Relaxed structures: Pb6S5

In Pb6S5, every Pb atom was replaced by Si, Ge or Sn. Each began in the structure of Pb6S5, and the atoms and the lattice relaxed within its symmetry.

Sn6S5 (C2/m), held on the lattice of Pb6S5, relaxed in PBEsol (VASP):
{"group": "C2/m", "cell": {"a": 7.078, "b": 12.286, "c": 7.158, "beta": 109.34}, "sites": [["S", "2a", 0, 0, 0], ["S", "4g", 0, 0.2953, 0], ["S", "4h", 0, 0.1523, 0.5], ["Sn", "4i", 0.2465, 0, 0.737], ["Sn", "8j", 0.2347, 0.3425, 0.7515]]}
